Relaxed structures: LiMo2O4

In LiMo2O4, every Mo atom was replaced by Cr or W. Each began in the structure of LiMo2O4, and the atoms and the lattice relaxed within its symmetry.

LiCr2O4 (Fd-3m), spin-polarized, unstable to distortion according to a learned potential, relaxed in PBEsol (VASP):
{"group": "Fd-3m", "origin": 2, "cell": {"a": 8.168}, "sites": [["Cr", "16d", 0, 0, 0.5], ["Li", "8a", 0.125, 0.125, 0.125], ["O", "32e", 0.0128, 0.0128, 0.7372]]}

LiW2O4 (Fd-3m), unstable to distortion according to a learned potential, relaxed in PBEsol (VASP):
{"group": "Fd-3m", "origin": 2, "cell": {"a": 8.3}, "sites": [["Li", "8a", 0.125, 0.125, 0.125], ["O", "32e", 0.0009, 0.0009, 0.2491], ["W", "16d", 0, 0, 0.5]]}

LiCr2O4 (Fd-3m), held on the lattice of LiMo2O4, spin-polarized, relaxed in PBEsol (VASP):
{"group": "Fd-3m", "origin": 2, "cell": {"a": 8.284}, "sites": [["Cr", "16d", 0, 0, 0.5], ["Li", "8a", 0.125, 0.125, 0.125], ["O", "32e", 0.0145, 0.0145, 0.7355]]}
